Relaxed structures: Na3SbSe3

In Na3SbSe3, every Sb atom was replaced by P, As or Bi. Each began in the structure of Na3SbSe3, and the atoms and the lattice relaxed within its symmetry.

Na3SbSe3 (P213), relaxed in LDA (CP2K):
{"group": "P2_13", "cell": {"a": 8.779}, "sites": [["Na", "4a", 0.0827, 0.9173, 0.4173], ["Na", "4a", 0.1759, 0.6759, 0.8241], ["Na", "4a", 0.1851, 0.3149, 0.6851], ["Sb", "4a", 0.0416, 0.0416, 0.0416], ["Se", "12b", 0.0022, 0.2593, 0.3816]]}

Na3PSe3 (P213), relaxed in LDA (CP2K):
{"group": "P2_13", "cell": {"a": 8.654}, "sites": [["Na", "4a", 0.0844, 0.9156, 0.4156], ["Na", "4a", 0.175, 0.675, 0.825], ["Na", "4a", 0.1883, 0.3117, 0.6883], ["P", "4a", 0.0269, 0.0269, 0.0269], ["Se", "12b", 0.0018, 0.2777, 0.3879]]}

Na3AsSe3 (P213), relaxed in PBE (VASP):
{"group": "P2_13", "cell": {"a": 8.997}, "sites": [["As", "4a", 0.0288, 0.0288, 0.0288], ["Na", "4a", 0.087, 0.913, 0.413], ["Na", "4a", 0.1796, 0.6796, 0.8204], ["Na", "4a", 0.1861, 0.3139, 0.6861], ["Se", "12b", 0.0009, 0.772, 0.1099]]}

Na3BiSe3 (P213), relaxed in LDA (CP2K):
{"group": "P2_13", "cell": {"a": 8.737}, "sites": [["Bi", "4a", 0.058, 0.058, 0.058], ["Na", "4a", 0.0741, 0.9259, 0.4259], ["Na", "4a", 0.171, 0.671, 0.829], ["Na", "4a", 0.1848, 0.3152, 0.6848], ["Se", "12b", 0.005, 0.2576, 0.3752]]}

Na3AsSe3 (P213), held on the lattice of Na3SbSe3, relaxed in PBE (VASP):
{"group": "P2_13", "cell": {"a": 9.079}, "sites": [["As", "4a", 0.0282, 0.0282, 0.0282], ["Na", "4a", 0.0891, 0.9109, 0.4109], ["Na", "4a", 0.1807, 0.6807, 0.8193], ["Na", "4a", 0.186, 0.314, 0.686], ["Se", "12b", 0.0017, 0.7734, 0.1084]]}

Na3AsSe3 (P213), held on the lattice of Na3SbSe3, relaxed in LDA (CP2K):
{"group": "P2_13", "cell": {"a": 8.78}, "sites": [["As", "4a", 0.0311, 0.0311, 0.0311], ["Na", "4a", 0.0833, 0.9167, 0.4167], ["Na", "4a", 0.1802, 0.6802, 0.8198], ["Na", "4a", 0.1853, 0.3147, 0.6853], ["Se", "12b", 0.0006, 0.7701, 0.1136]]}
